Relaxed structures: BaIrO3

In BaIrO3, one Ir atom in 6 (site 4 of 4) was replaced by Au or Pb. All runs used one cell of 30 atoms, in which the atoms and the lattice relaxed.

Au substituting for Ir (site 4 of 4) in BaIrO3 (C2/m), 1 in 6, spin-polarized, relaxed in r2SCAN:
30
Lattice="0 -5.7121 0 -5.1466 2.8561 -0.1712 -2.0619 2.8561 -15.0024" pbc="T T T"
Ir -2.253 2.856 -15.002
Ba -4.066 0 -14.05
O -4.02 2.856 -14.073
O -6.738 1.353 -13.809
O -6.738 4.359 -13.809
Ir -2.622 2.856 -12.528
O -3.812 -1.402 -11.792
O -3.812 1.402 -11.792
Ba -5.962 2.856 -11.608
O -6.652 0 -11.173
Au -3.832 0 -10.337
O -4.027 -1.279 -8.742
O -4.027 1.279 -8.742
Ba -1.617 -2.856 -8.472
O -1.547 0 -8.534
Ir -3.162 0 -7.502
Ba -4.959 2.856 -6.532
O -2.422 -1.333 -6.164
O -2.422 1.333 -6.164
O -4.709 0 -6.07
Ir -3.127 0 -4.845
O -1.236 0 -4.053
Ba -1.47 -2.856 -3.787
O -3.842 -1.407 -3.627
O -3.842 1.407 -3.627
Ir -4.951 2.856 -2.788
O -0.791 -4.414 -1.453
O -0.791 -1.298 -1.453
O -3.621 -2.856 -1.25
Ba -3.519 0 -1.242

Au substituting for Ir (site 4 of 4) in BaIrO3 (C2/m), 1 in 6, spin-polarized, relaxed in PBEsol (doubtful):
30
Lattice="0 -5.6358 0 -5.1165 2.8179 -0.1855 -2.093 2.8179 -14.9588" pbc="T T T"
O -4.069 2.818 -14.073
Ba -4.111 0 -14.008
O -6.787 1.334 -13.782
O -6.787 4.302 -13.782
Ir -2.715 2.818 -12.492
O -3.9 -1.393 -11.765
O -3.9 1.393 -11.765
Ba -6.036 2.818 -11.584
O -1.595 -2.818 -10.968
Au -3.888 0 -10.293
O -4.048 -1.275 -8.692
O -4.048 1.275 -8.692
O -1.594 0 -8.569
Ba -1.671 -2.818 -8.468
Ir -3.167 0 -7.461
Ba -4.971 2.818 -6.597
O -2.366 -1.319 -6.145
O -2.366 1.319 -6.145
O -4.666 0 -6.02
Ir -3.063 0 -4.823
O -1.139 0 -4.076
Ba -1.411 -2.818 -3.801
O -3.715 -1.392 -3.58
O -3.715 1.392 -3.58
Ir -4.871 2.818 -2.793
O -0.782 -4.348 -1.474
O -0.782 -1.288 -1.474
Ba -3.493 0 -1.253
O -3.565 -2.818 -1.223
Ir -0.199 0 -0.028

Pb substituting for Ir (site 4 of 4) in BaIrO3 (C2/m), 1 in 6, spin-polarized, relaxed in r2SCAN:
30
Lattice="0 -5.7998 0 -5.0495 2.8999 -0.0491 -1.685 2.8999 -15.1468" pbc="T T T"
Ba -3.423 0 -14.177
O -3.385 2.9 -14.182
O -6.018 1.365 -13.903
O -6.018 4.435 -13.903
Ir -1.987 -2.9 -12.706
O -3.129 -1.495 -11.857
O -3.129 1.495 -11.857
Ba -5.424 2.9 -11.773
O -5.812 0 -11.151
Pb -3.708 0 -10.4
O -2.005 0 -8.926
Ba -1.809 -2.9 -8.602
O -4.282 -1.317 -8.611
O -4.282 1.317 -8.611
Ir -3.363 0 -7.47
Ba -4.948 2.9 -6.441
O -2.454 -1.3 -6.178
O -2.454 1.3 -6.178
O -4.668 0 -5.884
Ir -3.032 0 -4.771
O -1.127 0 -4.023
Ba -1.358 -2.9 -3.694
O -3.639 -1.434 -3.533
O -3.639 1.434 -3.533
Ir -4.734 2.9 -2.66
O -0.636 -4.467 -1.439
O -0.636 -1.333 -1.439
O -3.317 -2.9 -1.201
Ba -3.267 0 -1.187
Ir -5.016 -2.9 -0.097

Pb substituting for Ir (site 4 of 4) in BaIrO3 (C2/m), 1 in 6, spin-polarized, relaxed in PBEsol (doubtful):
30
Lattice="0 -5.7324 0 -4.9964 2.8662 -0.0516 -1.6734 2.8662 -15.2773" pbc="T T T"
O -3.378 2.866 -14.357
Ba -3.426 0 -14.306
O -5.995 1.345 -14.05
O -5.995 4.388 -14.05
Ir -2.026 -2.866 -12.838
O -3.169 -1.473 -12.041
O -3.169 1.473 -12.041
Ba -5.423 2.866 -11.977
O -5.874 0 -11.262
Pb -3.704 0 -10.476
O -1.981 0 -8.909
Ba -1.791 -2.866 -8.656
O -4.242 -1.313 -8.595
O -4.242 1.313 -8.595
Ir -3.324 0 -7.491
Ba -4.891 2.866 -6.49
O -2.407 -1.29 -6.212
O -2.407 1.29 -6.212
O -4.598 0 -5.9
Ir -2.959 0 -4.787
O -1.035 0 -4.082
Ba -1.297 -2.866 -3.74
O -3.522 -1.415 -3.507
O -3.522 1.415 -3.507
Ir -4.636 2.866 -2.697
O -0.622 -4.42 -1.491
O -0.622 -1.313 -1.491
O -3.254 -2.866 -1.201
Ba -3.223 0 -1.221
Ir -4.972 -2.866 -0.139
